Relaxed structures: HgZn4SeTe4

Films of HgZn4SeTe4 with (010) faces were cut to different thicknesses. Each has the bulk's composition, and bare surfaces. Indices refer to the conventional cell of the ordered crystal (Cm). The in-plane lattice was held at the bulk's, and all atoms relaxed.

HgZn4SeTe4 (Cm), relaxed in r2SCAN+rVV10:
{"group": "Cm", "cell": {"a": 22.385, "b": 4.291, "c": 6.059, "beta": 105.52}, "sites": [["Hg", "2a", 0.4983, 0.5, 0.4849], ["Se", "2a", 0.2003, 0.5, 0.9446], ["Te", "2a", 0.0036, 0.5, 0.7859], ["Te", "2a", 0.1095, 0, 0.3552], ["Te", "2a", 0.2972, 0, 0.5427], ["Te", "2a", 0.3901, 0.5, 0.1297], ["Zn", "2a", 0.1101, 0.5, 0.1052], ["Zn", "2a", 0.2027, 0, 0.728], ["Zn", "2a", 0.2904, 0.5, 0.2838], ["Zn", "2a", 0.3978, 0, 0.89]]}

The (010) surface of HgZn4SeTe4 (Cm), 4.3 Å film, relaxed in HSE06:
20
Lattice="21.751 0.004 0 -0.0124 6.122 0 0 0 15.143" pbc="T T F"
Te 8.579 4.785 6.009
Te 4.273 4.788 6.224
Te 13.261 4.757 6.154
Te 21.645 4.973 6.328
Se 17.436 4.794 6.692
Zn 6.474 5.941 7.027
Hg 10.903 5.921 7.052
Zn 15.34 5.835 7.324
Zn 2.148 5.905 7.272
Zn 19.462 5.891 7.456
Zn 8.593 2.828 7.687
Zn 4.471 2.772 7.819
Zn 13.03 2.846 7.871
Hg 0.034 2.858 8.091
Zn 17.356 2.882 8.116
Se 6.567 1.731 8.451
Te 10.776 1.91 8.815
Te 15.154 1.729 8.919
Te 2.392 1.694 8.989
Te 19.461 1.726 9.134

The (010) surface of HgZn4SeTe4 (Cm), 4.3 Å film, relaxed in PBEsol:
20
Lattice="21.4961 -0.0001 0 -0.0134 6.0479 0 0 0 15.143" pbc="T T F"
Te 8.467 4.728 6.001
Te 13.121 4.695 6.149
Te 4.214 4.727 6.227
Te 21.386 4.925 6.331
Se 17.237 4.729 6.685
Zn 6.391 5.864 7.035
Hg 10.778 5.849 7.056
Zn 2.119 5.832 7.289
Zn 15.166 5.754 7.338
Zn 19.233 5.817 7.477
Zn 8.491 2.793 7.666
Zn 4.425 2.73 7.805
Zn 12.873 2.808 7.854
Hg 0.036 2.825 8.087
Zn 17.146 2.84 8.108
Se 6.496 1.705 8.458
Te 10.644 1.901 8.812
Te 14.968 1.703 8.916
Te 2.379 1.671 8.994
Te 19.222 1.704 9.142

The (010) surface of HgZn4SeTe4 (Cm), 4.3 Å film, relaxed in r2SCAN:
20
Lattice="21.6815 -0.0053 0 -0.015 6.0949 0 0 0 15.143" pbc="T T F"
Te 8.538 4.76 6.01
Te 13.23 4.725 6.147
Te 4.25 4.76 6.241
Te 21.571 4.97 6.32
Se 17.383 4.763 6.701
Zn 6.446 5.903 7.035
Hg 10.871 5.896 7.063
Zn 15.294 5.791 7.325
Zn 2.136 5.877 7.284
Zn 19.398 5.857 7.464
Zn 8.565 2.812 7.679
Zn 4.461 2.746 7.818
Zn 12.984 2.827 7.859
Hg 0.038 2.851 8.08
Zn 17.294 2.853 8.108
Se 6.55 1.718 8.442
Te 10.738 1.925 8.823
Te 15.099 1.71 8.902
Te 2.397 1.68 8.996
Te 19.386 1.71 9.133

The (010) surface of HgZn4SeTe4 (Cm), 4.3 Å film, relaxed in r2SCAN+rVV10:
20
Lattice="21.5664 -0.0096 0 -0.0162 6.0586 0 0 0 15.143" pbc="T T F"
Te 8.498 4.731 5.997
Te 13.157 4.694 6.14
Te 4.223 4.727 6.228
Te 21.452 4.941 6.308
Se 17.292 4.727 6.696
Zn 6.411 5.864 7.03
Hg 10.813 5.864 7.071
Zn 2.122 5.842 7.284
Zn 15.211 5.751 7.33
Zn 19.295 5.82 7.471
Zn 8.52 2.795 7.672
Zn 4.436 2.726 7.813
Zn 12.914 2.808 7.859
Hg 0.038 2.84 8.072
Zn 17.203 2.829 8.113
Se 6.517 1.702 8.447
Te 10.677 1.916 8.835
Te 15.014 1.693 8.915
Te 2.382 1.669 9.003
Te 19.289 1.697 9.146

The (010) surface of HgZn4SeTe4 (Cm), 6.4 Å film, relaxed in HSE06:
30
Lattice="21.751 0.004 0 -0.0124 6.122 0 0 0 17.286" pbc="T T F"
Te 21.67 4.732 6.13
Te 13.263 4.523 6.276
Te 4.338 4.614 6.349
Te 8.49 4.594 6.318
Se 17.437 4.611 6.502
Hg 10.906 5.831 6.857
Zn 2.125 5.863 6.899
Zn 19.459 5.851 6.922
Zn 15.406 5.818 6.96
Zn 6.429 6.004 7.027
Te 2.253 1.678 8.643
Se 6.491 1.718 8.643
Te 15.285 1.692 8.643
Te 19.483 1.688 8.643
Te 10.837 1.877 8.643
Zn 4.447 3.242 8.643
Zn 8.524 3.281 8.643
Zn 13.114 3.294 8.643
Hg 0.001 3.435 8.643
Zn 17.397 3.369 8.643
Zn 15.406 5.818 10.326
Zn 6.429 6.004 10.259
Hg 10.906 5.831 10.429
Zn 2.125 5.863 10.387
Zn 19.459 5.851 10.364
Se 17.437 4.611 10.784
Te 4.338 4.614 10.937
Te 13.263 4.523 11.01
Te 8.49 4.594 10.968
Te 21.67 4.732 11.156

The (010) surface of HgZn4SeTe4 (Cm), 6.4 Å film, relaxed in PBEsol:
30
Lattice="21.4961 -0.0001 0 -0.0134 6.0479 0 0 0 17.286" pbc="T T F"
Te 21.411 4.677 6.129
Te 8.375 4.525 6.334
Te 13.123 4.453 6.294
Te 4.277 4.545 6.368
Se 17.241 4.539 6.511
Hg 10.779 5.752 6.909
Zn 15.236 5.73 7.014
Zn 2.089 5.776 6.953
Zn 19.236 5.769 6.974
Zn 6.342 5.913 7.078
Te 2.233 1.673 8.643
Se 6.414 1.71 8.643
Te 15.105 1.685 8.643
Te 19.256 1.686 8.643
Te 10.704 1.888 8.643
Zn 4.402 3.213 8.643
Zn 8.41 3.258 8.643
Zn 12.964 3.272 8.643
Zn 17.189 3.343 8.643
Hg 0.009 3.432 8.643
Zn 6.342 5.913 10.208
Zn 15.236 5.73 10.272
Zn 2.089 5.776 10.333
Zn 19.236 5.769 10.312
Hg 10.779 5.752 10.377
Se 17.241 4.539 10.775
Te 4.277 4.545 10.918
Te 8.375 4.525 10.952
Te 13.123 4.453 10.992
Te 21.411 4.677 11.157

The (010) surface of HgZn4SeTe4 (Cm), 6.4 Å film, relaxed in r2SCAN:
30
Lattice="21.6815 -0.0053 0 -0.015 6.0949 0 0 0 17.286" pbc="T T F"
Te 21.595 4.721 6.111
Te 13.24 4.491 6.283
Te 8.442 4.569 6.326
Te 4.311 4.588 6.361
Se 17.39 4.577 6.514
Zn 2.108 5.826 6.925
Hg 10.873 5.793 6.885
Zn 19.398 5.809 6.949
Zn 15.37 5.77 6.991
Zn 6.392 5.962 7.057
Te 2.244 1.671 8.643
Se 6.464 1.71 8.643
Te 15.238 1.677 8.643
Te 19.426 1.676 8.643
Te 10.797 1.898 8.643
Zn 4.429 3.221 8.643
Zn 8.481 3.274 8.643
Zn 13.079 3.283 8.643
Zn 17.343 3.34 8.643
Hg 0.006 3.469 8.643
Zn 6.392 5.962 10.229
Zn 15.37 5.77 10.295
Zn 19.398 5.809 10.337
Zn 2.108 5.826 10.361
Hg 10.873 5.793 10.401
Se 17.39 4.577 10.772
Te 4.311 4.588 10.925
Te 13.24 4.491 11.003
Te 8.442 4.569 10.96
Te 21.595 4.721 11.175

The (010) surface of HgZn4SeTe4 (Cm), 6.4 Å film, relaxed in r2SCAN+rVV10:
30
Lattice="21.5664 -0.0096 0 -0.0162 6.0586 0 0 0 17.286" pbc="T T F"
Te 21.479 4.68 6.105
Te 8.399 4.535 6.326
Te 13.166 4.453 6.282
Te 4.286 4.553 6.361
Se 17.298 4.537 6.512
Zn 2.093 5.791 6.931
Hg 10.817 5.76 6.901
Zn 15.287 5.73 6.995
Zn 19.296 5.771 6.954
Zn 6.358 5.927 7.06
Te 2.227 1.666 8.643
Se 6.429 1.702 8.643
Te 15.154 1.664 8.643
Te 19.331 1.666 8.643
Te 10.736 1.894 8.643
Zn 4.405 3.206 8.643
Zn 8.43 3.262 8.643
Zn 13.01 3.269 8.643
Zn 17.251 3.319 8.643
Hg 0.008 3.475 8.643
Zn 6.358 5.927 10.226
Zn 15.287 5.73 10.291
Zn 19.296 5.771 10.332
Zn 2.093 5.791 10.355
Hg 10.817 5.76 10.385
Se 17.298 4.537 10.774
Te 4.286 4.553 10.925
Te 8.399 4.535 10.96
Te 13.166 4.453 11.004
Te 21.479 4.68 11.181

The (010) surface of HgZn4SeTe4 (Cm), 8.6 Å film, relaxed in HSE06:
40
Lattice="21.751 0.004 0 -0.0124 6.122 0 0 0 19.429" pbc="T T F"
Te 13.309 4.536 6.14
Te 8.471 4.596 6.139
Te 21.645 4.78 6.147
Te 4.322 4.609 6.292
Se 17.448 4.598 6.596
Hg 10.909 5.737 6.797
Zn 2.122 5.8 7.022
Zn 15.403 5.781 7.066
Zn 19.458 5.821 7.118
Zn 6.433 5.932 7.065
Zn 8.534 3.159 8.346
Zn 13.098 3.191 8.394
Te 10.834 1.797 8.534
Zn 4.466 3.132 8.472
Hg 0.009 3.261 8.493
Se 6.512 1.657 8.638
Te 15.265 1.641 8.734
Zn 17.377 3.302 8.662
Te 2.288 1.602 8.765
Te 19.454 1.632 8.848
Te 8.572 4.691 10.581
Te 4.384 4.7 10.695
Te 13.157 4.665 10.665
Zn 6.507 0.239 10.767
Se 17.382 4.72 10.791
Hg 10.891 0.202 10.937
Te 21.703 4.859 10.896
Zn 2.228 0.128 11.035
Zn 15.348 0.073 10.957
Zn 19.415 0.1 11.083
Zn 8.588 2.758 12.311
Zn 4.533 2.718 12.363
Zn 13.004 2.741 12.407
Zn 17.315 2.873 12.364
Hg 0.039 2.674 12.632
Se 6.578 1.535 12.833
Te 15.203 1.55 13.137
Te 2.44 1.473 13.289
Te 19.353 1.537 13.29
Te 10.775 1.717 13.282

The (010) surface of HgZn4SeTe4 (Cm), 8.6 Å film, relaxed in PBEsol:
40
Lattice="21.4961 -0.0001 0 -0.0134 6.0479 0 0 0 19.429" pbc="T T F"
Te 8.353 4.531 6.166
Te 13.173 4.468 6.166
Te 21.384 4.723 6.16
Te 4.262 4.54 6.326
Se 17.249 4.523 6.618
Hg 10.783 5.65 6.85
Zn 2.084 5.708 7.08
Zn 15.231 5.694 7.123
Zn 6.346 5.843 7.122
Zn 19.234 5.734 7.174
Zn 8.423 3.134 8.364
Zn 12.948 3.166 8.409
Te 10.703 1.8 8.54
Zn 4.42 3.098 8.493
Hg 0.017 3.249 8.518
Se 6.437 1.643 8.658
Zn 17.168 3.266 8.681
Te 2.269 1.585 8.783
Te 15.083 1.625 8.753
Te 19.224 1.618 8.866
Te 8.469 4.642 10.563
Te 13.011 4.609 10.646
Zn 6.427 0.242 10.748
Te 4.328 4.649 10.676
Se 17.179 4.667 10.771
Zn 15.174 0.074 10.936
Hg 10.772 0.225 10.911
Te 21.445 4.824 10.889
Zn 2.207 0.142 11.02
Zn 19.177 0.11 11.065
Zn 4.49 2.67 12.306
Zn 8.492 2.71 12.255
Zn 12.839 2.684 12.349
Zn 17.101 2.819 12.307
Hg 0.042 2.626 12.579
Se 6.508 1.499 12.811
Te 15.017 1.516 13.103
Te 2.432 1.444 13.263
Te 19.108 1.507 13.263
Te 10.643 1.699 13.269

The (010) surface of HgZn4SeTe4 (Cm), 8.6 Å film, relaxed in r2SCAN:
40
Lattice="21.6815 -0.0053 0 -0.015 6.0949 0 0 0 19.429" pbc="T T F"
Te 13.29 4.499 6.148
Te 21.569 4.773 6.139
Te 8.418 4.566 6.15
Te 4.294 4.581 6.315
Se 17.399 4.565 6.618
Hg 10.875 5.681 6.817
Zn 15.364 5.733 7.093
Zn 2.104 5.763 7.05
Zn 19.397 5.781 7.147
Zn 6.398 5.892 7.092
Zn 8.493 3.15 8.356
Zn 13.061 3.178 8.401
Te 10.795 1.809 8.519
Zn 4.454 3.116 8.489
Hg 0.017 3.281 8.504
Se 6.489 1.646 8.642
Te 15.216 1.626 8.732
Zn 17.318 3.279 8.677
Te 2.286 1.593 8.771
Te 19.388 1.621 8.854
Te 8.54 4.671 10.575
Te 13.12 4.638 10.658
Te 4.368 4.676 10.697
Zn 6.485 0.234 10.752
Se 17.322 4.691 10.787
Zn 15.303 0.066 10.94
Hg 10.865 0.23 10.925
Te 21.628 4.854 10.91
Zn 2.228 0.134 11.028
Zn 19.341 0.1 11.073
Zn 4.531 2.689 12.336
Zn 8.564 2.736 12.282
Zn 17.246 2.842 12.337
Zn 12.953 2.713 12.379
Hg 0.042 2.637 12.612
Se 6.566 1.52 12.811
Te 15.142 1.531 13.114
Te 2.457 1.455 13.281
Te 19.267 1.516 13.279
Te 10.735 1.728 13.29

The (010) surface of HgZn4SeTe4 (Cm), 8.6 Å film, relaxed in r2SCAN+rVV10:
40
Lattice="21.5664 -0.0096 0 -0.0162 6.0586 0 0 0 19.429" pbc="T T F"
Te 13.217 4.464 6.148
Te 21.451 4.737 6.135
Te 8.375 4.532 6.153
Te 4.269 4.546 6.316
Se 17.307 4.527 6.616
Hg 10.818 5.643 6.846
Zn 2.089 5.724 7.065
Zn 15.28 5.693 7.103
Zn 6.364 5.852 7.103
Zn 19.295 5.742 7.159
Zn 8.443 3.134 8.359
Zn 12.992 3.162 8.401
Te 10.735 1.802 8.531
Zn 4.432 3.099 8.491
Hg 0.02 3.272 8.503
Se 6.454 1.636 8.651
Te 15.133 1.614 8.741
Zn 17.225 3.26 8.678
Te 2.273 1.585 8.78
Te 19.289 1.612 8.862
Te 8.498 4.646 10.567
Te 13.048 4.61 10.649
Te 4.341 4.648 10.688
Zn 6.45 0.235 10.751
Se 17.229 4.66 10.778
Zn 15.223 0.065 10.938
Hg 10.811 0.238 10.926
Te 21.51 4.826 10.898
Zn 2.217 0.138 11.028
Zn 19.234 0.1 11.07
Zn 4.505 2.669 12.326
Zn 8.52 2.717 12.27
Zn 17.155 2.818 12.326
Zn 12.88 2.69 12.364
Hg 0.043 2.619 12.583
Se 6.532 1.503 12.813
Te 15.06 1.512 13.113
Te 2.442 1.44 13.281
Te 19.166 1.497 13.276
Te 10.676 1.713 13.294
